Relaxed structures: Ga2S3

Biaxial strain was applied to Ga2S3 in the (001) plane. Positive strain is tensile. The atoms and the rest of the lattice relaxed, so that the only stress is the imposed one.

Ga2S3 (Cc), relaxed in HSE06 (VASP):
{"group": "Cc", "cell": {"a": 11.273, "b": 6.465, "c": 7.049, "beta": 121.14}, "sites": [["Ga", "4a", 0.1586, 0.4023, 0.4895], ["Ga", "4a", 0.4996, 0.4341, 0.4998], ["S", "4a", 0.0304, 0.4122, 0.1065], ["S", "4a", 0.201, 0.0898, 0.6332], ["S", "4a", 0.3625, 0.414, 0.1162]]}

Ga2S3 (Cc), +1.2% biaxial strain in the (001) plane, relaxed in HSE06 (VASP):
{"group": "Cc", "cell": {"a": 11.414, "b": 6.546, "c": 7.062, "beta": 121.41}, "sites": [["Ga", "4a", 0.1585, 0.4019, 0.4885], ["Ga", "4a", 0.4997, 0.4356, 0.4993], ["S", "4a", 0.0332, 0.4082, 0.1048], ["S", "4a", 0.1981, 0.0944, 0.6368], ["S", "4a", 0.3625, 0.4198, 0.1158]]}

Ga2S3 (Cc), +1.2% biaxial strain in the (001) plane, relaxed in PBEsol (GPAW):
{"group": "Cc", "cell": {"a": 11.283, "b": 6.492, "c": 7.033, "beta": 121.34}, "sites": [["Ga", "4a", 0.0003, 0.066, 0.9998], ["Ga", "4a", 0.1591, 0.4035, 0.4905], ["S", "4a", 0.0254, 0.4146, 0.1031], ["S", "4a", 0.2057, 0.089, 0.6398], ["S", "4a", 0.3616, 0.4052, 0.112]]}

Ga2S3 (Cc), +1.2% biaxial strain in the (001) plane, relaxed in r2SCAN (VASP):
{"group": "Cc", "cell": {"a": 11.368, "b": 6.527, "c": 7.053, "beta": 121.41}, "sites": [["Ga", "4a", 0.1586, 0.4019, 0.4891], ["Ga", "4a", 0.4998, 0.4349, 0.4991], ["S", "4a", 0.0316, 0.4098, 0.1047], ["S", "4a", 0.1997, 0.0929, 0.6371], ["S", "4a", 0.3624, 0.4172, 0.1152]]}

Ga2S3 (Cc), +2.4% biaxial strain in the (001) plane, relaxed in HSE06 (VASP):
{"group": "Cc", "cell": {"a": 11.549, "b": 6.624, "c": 7.066, "beta": 121.67}, "sites": [["Ga", "4a", 0.1585, 0.4014, 0.4876], ["Ga", "4a", 0.4999, 0.4371, 0.4989], ["S", "4a", 0.036, 0.4043, 0.1029], ["S", "4a", 0.1953, 0.0991, 0.6408], ["S", "4a", 0.3625, 0.4257, 0.1151]]}

Ga2S3 (Cc), +2.4% biaxial strain in the (001) plane, relaxed in PBEsol (GPAW):
{"group": "Cc", "cell": {"a": 11.417, "b": 6.569, "c": 7.028, "beta": 121.66}, "sites": [["Ga", "4a", 0.0006, 0.0647, 0.9996], ["Ga", "4a", 0.1591, 0.403, 0.4898], ["S", "4a", 0.0279, 0.4108, 0.1007], ["S", "4a", 0.2031, 0.0936, 0.6443], ["S", "4a", 0.3614, 0.4109, 0.1108]]}

Ga2S3 (Cc), +2.4% biaxial strain in the (001) plane, relaxed in r2SCAN (VASP):
{"group": "Cc", "cell": {"a": 11.503, "b": 6.605, "c": 7.047, "beta": 121.75}, "sites": [["Ga", "4a", 0.0002, 0.0637, 0.9992], ["Ga", "4a", 0.1585, 0.4013, 0.4882], ["S", "4a", 0.0339, 0.4061, 0.1022], ["S", "4a", 0.1972, 0.0974, 0.6413], ["S", "4a", 0.3623, 0.423, 0.1143]]}

Ga2S3 (Cc), +3.6% biaxial strain in the (001) plane, relaxed in HSE06 (VASP):
{"group": "Cc", "cell": {"a": 11.684, "b": 6.701, "c": 7.051, "beta": 122.1}, "sites": [["Ga", "4a", 0.0002, 0.0616, 0.9984], ["Ga", "4a", 0.1585, 0.4005, 0.4868], ["S", "4a", 0.0384, 0.4005, 0.1002], ["S", "4a", 0.1928, 0.104, 0.6463], ["S", "4a", 0.3623, 0.4317, 0.1135]]}

Ga2S3 (Cc), +3.6% biaxial strain in the (001) plane, relaxed in PBEsol (GPAW):
{"group": "Cc", "cell": {"a": 11.551, "b": 6.646, "c": 7.022, "beta": 121.97}, "sites": [["Ga", "4a", 0.0009, 0.0634, 0.9992], ["Ga", "4a", 0.1592, 0.4025, 0.489], ["S", "4a", 0.0306, 0.4069, 0.0982], ["S", "4a", 0.2003, 0.0986, 0.6493], ["S", "4a", 0.3612, 0.4169, 0.1095]]}

Ga2S3 (Cc), +3.6% biaxial strain in the (001) plane, relaxed in r2SCAN (VASP):
{"group": "Cc", "cell": {"a": 11.638, "b": 6.682, "c": 7.039, "beta": 122.06}, "sites": [["Ga", "4a", 0.0004, 0.0627, 0.9987], ["Ga", "4a", 0.1585, 0.4003, 0.4874], ["S", "4a", 0.0365, 0.4025, 0.1], ["S", "4a", 0.1945, 0.1018, 0.646], ["S", "4a", 0.3621, 0.4291, 0.1131]]}

Ga2S3 (Cc), +3.6% biaxial strain in the (001) plane, other dimensions held, relaxed in HSE06 (VASP):
{"group": "Cc", "cell": {"a": 11.684, "b": 6.701, "c": 7.119, "beta": 122.05}, "sites": [["Ga", "4a", 0.1581, 0.4012, 0.486], ["Ga", "4a", 0.4997, 0.4388, 0.4987], ["S", "4a", 0.0392, 0.4002, 0.1019], ["S", "4a", 0.1923, 0.104, 0.6429], ["S", "4a", 0.3628, 0.4319, 0.1157]]}

Ga2S3 (Cc), +3.6% biaxial strain in the (001) plane, other dimensions held, relaxed in PBEsol (GPAW):
{"group": "Cc", "cell": {"a": 11.551, "b": 6.646, "c": 7.103, "beta": 121.91}, "sites": [["Ga", "4a", 0.0003, 0.063, 0.9992], ["Ga", "4a", 0.1587, 0.403, 0.4878], ["S", "4a", 0.0316, 0.4065, 0.1002], ["S", "4a", 0.1996, 0.0988, 0.6456], ["S", "4a", 0.3619, 0.4174, 0.1124]]}

Ga2S3 (Cc), +3.6% biaxial strain in the (001) plane, other dimensions held, relaxed in r2SCAN (VASP):
{"group": "Cc", "cell": {"a": 11.638, "b": 6.682, "c": 7.125, "beta": 121.98}, "sites": [["Ga", "4a", 0.1581, 0.4011, 0.4867], ["Ga", "4a", 0.4998, 0.4377, 0.4988], ["S", "4a", 0.0376, 0.4022, 0.1022], ["S", "4a", 0.1938, 0.1018, 0.6418], ["S", "4a", 0.3628, 0.4293, 0.1157]]}
